Relaxed structures: BiAlO3

In BiAlO3, one Al atom in 8 was replaced by Sb, Pt or Au. All runs used one cell of 40 atoms, in which the atoms and the lattice relaxed.

BiAlO3 (R3c), relaxed in r2SCAN+D3(BJ):
{"group": "R3c", "cell": {"a": 5.351, "c": 13.269}, "sites": [["Al", "6a", 0, 0, 0.2786], ["Bi", "6a", 0, 0, 0.0042], ["O", "18b", 0.0109, 0.4664, 0.0403]]}

Sb substituting for Al in BiAlO3 (R3c), 1 in 8, relaxed in r2SCAN:
{"group": "R3", "cell": {"a": 11.01, "c": 13.43}, "sites": [["Al", "3a", 0, 0, 0.7198], ["Al", "9b", 0.0013, 0.4974, 0.2229], ["Al", "9b", 0.0038, 0.5041, 0.7243], ["Bi", "3a", 0, 0, 0.4981], ["Bi", "3a", 0, 0, 0.9943], ["Bi", "9b", 0.0162, 0.5184, 0.4991], ["Bi", "9b", 0.1653, 0.3412, 0.3315], ["O", "9b", 0.005, 0.7293, 0.465], ["O", "9b", 0.0075, 0.2785, 0.9539], ["O", "9b", 0.0082, 0.2296, 0.4528], ["O", "9b", 0.0511, 0.1646, 0.123], ["O", "9b", 0.0684, 0.9088, 0.6243], ["O", "9b", 0.1222, 0.6737, 0.6284], ["O", "9b", 0.1703, 0.0708, 0.7908], ["O", "9b", 0.1842, 0.7281, 0.9594], ["Sb", "3a", 0, 0, 0.2328]]}

Sb substituting for Al in BiAlO3 (R3c), 1 in 8, relaxed in PBEsol:
{"group": "R3", "cell": {"a": 10.97, "c": 13.23}, "sites": [["Al", "3a", 0, 0, 0.7213], ["Al", "9b", 0.0054, 0.5052, 0.7224], ["Al", "9b", 0.1653, 0.3337, 0.5557], ["Bi", "3a", 0, 0, 0.493], ["Bi", "3a", 0, 0, 0.9913], ["Bi", "9b", 0.0123, 0.5153, 0.4916], ["Bi", "9b", 0.1667, 0.3455, 0.3254], ["O", "9b", 0.0009, 0.7253, 0.4687], ["O", "9b", 0.009, 0.2261, 0.4518], ["O", "9b", 0.0092, 0.2823, 0.9542], ["O", "9b", 0.0421, 0.1641, 0.1263], ["O", "9b", 0.0695, 0.9086, 0.627], ["O", "9b", 0.1245, 0.6754, 0.6357], ["O", "9b", 0.171, 0.0719, 0.794], ["O", "9b", 0.1781, 0.7222, 0.9566], ["Sb", "3a", 0, 0, 0.2379]]}

Sb substituting for Al in BiAlO3 (R3c), 1 in 8, relaxed in r2SCAN+D3(BJ):
{"group": "R3", "cell": {"a": 10.948, "c": 13.129}, "sites": [["Al", "3a", 0, 0, 0.7221], ["Al", "9b", 0.0061, 0.5078, 0.7219], ["Al", "9b", 0.167, 0.8319, 0.555], ["Bi", "3a", 0, 0, 0.4917], ["Bi", "3a", 0, 0, 0.9919], ["Bi", "9b", 0.0068, 0.5166, 0.4881], ["Bi", "9b", 0.1575, 0.3494, 0.3214], ["O", "9b", 0.0093, 0.2798, 0.9528], ["O", "9b", 0.0093, 0.2289, 0.4492], ["O", "9b", 0.0413, 0.1622, 0.128], ["O", "9b", 0.0625, 0.6719, 0.1417], ["O", "9b", 0.0796, 0.1607, 0.6262], ["O", "9b", 0.1256, 0.68, 0.6422], ["O", "9b", 0.1724, 0.0798, 0.7932], ["O", "9b", 0.177, 0.7229, 0.9548], ["Sb", "3a", 0, 0, 0.2417]]}

Pt substituting for Al in BiAlO3 (R3c), 1 in 8, spin-polarized, relaxed in r2SCAN:
{"group": "R3", "cell": {"a": 10.873, "c": 13.434}, "sites": [["Al", "3a", 0, 0, 0.7215], ["Al", "9b", 0.0009, 0.4993, 0.2226], ["Al", "9b", 0.167, 0.8327, 0.056], ["Bi", "3a", 0, 0, 0.4985], ["Bi", "3a", 0, 0, 0.9945], ["Bi", "9b", 0.0088, 0.5082, 0.4974], ["Bi", "9b", 0.168, 0.8313, 0.3312], ["O", "9b", 0.0029, 0.7295, 0.4638], ["O", "9b", 0.0083, 0.2791, 0.9549], ["O", "9b", 0.0095, 0.2306, 0.4549], ["O", "9b", 0.0466, 0.1667, 0.1205], ["O", "9b", 0.0658, 0.9051, 0.6263], ["O", "9b", 0.1104, 0.667, 0.6294], ["O", "9b", 0.1713, 0.0696, 0.7934], ["O", "9b", 0.19, 0.1318, 0.2946], ["Pt", "3a", 0, 0, 0.2217]]}

Pt substituting for Al in BiAlO3 (R3c), 1 in 8, spin-polarized, relaxed in PBEsol:
{"group": "R3", "cell": {"a": 10.853, "c": 13.302}, "sites": [["Al", "3a", 0, 0, 0.722], ["Al", "9b", 0.0007, 0.4995, 0.2221], ["Al", "9b", 0.1668, 0.8329, 0.0554], ["Bi", "3a", 0, 0, 0.4944], ["Bi", "3a", 0, 0, 0.9915], ["Bi", "9b", 0.009, 0.5097, 0.493], ["Bi", "9b", 0.1688, 0.3394, 0.3265], ["O", "9b", 0.0002, 0.7267, 0.467], ["O", "9b", 0.0094, 0.2828, 0.9555], ["O", "9b", 0.0102, 0.2277, 0.4547], ["O", "9b", 0.0412, 0.1667, 0.1226], ["O", "9b", 0.0663, 0.9051, 0.6282], ["O", "9b", 0.1128, 0.668, 0.633], ["O", "9b", 0.1714, 0.0695, 0.7956], ["O", "9b", 0.1895, 0.1361, 0.2935], ["Pt", "3a", 0, 0, 0.2221]]}

Pt substituting for Al in BiAlO3 (R3c), 1 in 8, spin-polarized, relaxed in r2SCAN+D3(BJ):
{"group": "R3", "cell": {"a": 10.833, "c": 13.327}, "sites": [["Al", "3a", 0, 0, 0.7216], ["Al", "9b", 0.0007, 0.4995, 0.2223], ["Al", "9b", 0.1665, 0.8326, 0.0558], ["Bi", "3a", 0, 0, 0.4966], ["Bi", "3a", 0, 0, 0.993], ["Bi", "9b", 0.0086, 0.5087, 0.4954], ["Bi", "9b", 0.1681, 0.3379, 0.329], ["O", "9b", 0.0017, 0.7286, 0.4655], ["O", "9b", 0.0088, 0.2803, 0.955], ["O", "9b", 0.0098, 0.2299, 0.4546], ["O", "9b", 0.0447, 0.1671, 0.1214], ["O", "9b", 0.0671, 0.9062, 0.627], ["O", "9b", 0.1115, 0.6677, 0.6311], ["O", "9b", 0.1713, 0.0701, 0.7942], ["O", "9b", 0.1902, 0.1337, 0.2945], ["Pt", "3a", 0, 0, 0.2221]]}

Au substituting for Al in BiAlO3 (R3c), 1 in 8, spin-polarized, relaxed in r2SCAN:
{"group": "R3", "cell": {"a": 10.908, "c": 13.482}, "sites": [["Al", "3a", 0, 0, 0.7217], ["Al", "9b", 0.001, 0.4996, 0.2225], ["Al", "9b", 0.1661, 0.8318, 0.0567], ["Au", "3a", 0, 0, 0.226], ["Bi", "3a", 0, 0, 0.4994], ["Bi", "3a", 0, 0, 0.996], ["Bi", "9b", 0.0097, 0.51, 0.498], ["Bi", "9b", 0.1675, 0.3392, 0.3315], ["O", "9b", 0.0023, 0.7291, 0.4652], ["O", "9b", 0.0082, 0.2807, 0.9533], ["O", "9b", 0.01, 0.2301, 0.4535], ["O", "9b", 0.0445, 0.1678, 0.1184], ["O", "9b", 0.0683, 0.9078, 0.626], ["O", "9b", 0.1125, 0.6685, 0.6296], ["O", "9b", 0.1713, 0.0704, 0.7928], ["O", "9b", 0.1952, 0.1374, 0.295]]}

Au substituting for Al in BiAlO3 (R3c), 1 in 8, spin-polarized, relaxed in PBEsol:
{"group": "R3", "cell": {"a": 10.885, "c": 13.353}, "sites": [["Al", "3a", 0, 0, 0.7225], ["Al", "9b", 0.0006, 0.4997, 0.2219], ["Al", "9b", 0.1659, 0.8323, 0.0559], ["Au", "3a", 0, 0, 0.2273], ["Bi", "3a", 0, 0, 0.4957], ["Bi", "3a", 0, 0, 0.9936], ["Bi", "9b", 0.0092, 0.5114, 0.4936], ["Bi", "9b", 0.1677, 0.3423, 0.3266], ["O", "9b", 0.0097, 0.2846, 0.9536], ["O", "9b", 0.0112, 0.2273, 0.4529], ["O", "9b", 0.0386, 0.1678, 0.1199], ["O", "9b", 0.0604, 0.668, 0.1357], ["O", "9b", 0.0693, 0.9083, 0.628], ["O", "9b", 0.1152, 0.6699, 0.6338], ["O", "9b", 0.1717, 0.0711, 0.795], ["O", "9b", 0.1903, 0.7195, 0.9606]]}

Au substituting for Al in BiAlO3 (R3c), 1 in 8, spin-polarized, relaxed in r2SCAN+D3(BJ):
{"group": "R3", "cell": {"a": 10.865, "c": 13.367}, "sites": [["Al", "3a", 0, 0, 0.722], ["Al", "9b", 0.0007, 0.4998, 0.2221], ["Al", "9b", 0.1655, 0.8318, 0.0564], ["Au", "3a", 0, 0, 0.2268], ["Bi", "3a", 0, 0, 0.4975], ["Bi", "3a", 0, 0, 0.9944], ["Bi", "9b", 0.0089, 0.5108, 0.4957], ["Bi", "9b", 0.1665, 0.3408, 0.3288], ["O", "9b", 0.0001, 0.7276, 0.4677], ["O", "9b", 0.009, 0.2822, 0.9533], ["O", "9b", 0.0107, 0.2295, 0.4529], ["O", "9b", 0.0422, 0.168, 0.1193], ["O", "9b", 0.0702, 0.9096, 0.6268], ["O", "9b", 0.1137, 0.6695, 0.632], ["O", "9b", 0.1715, 0.0717, 0.7937], ["O", "9b", 0.1934, 0.7223, 0.9614]]}
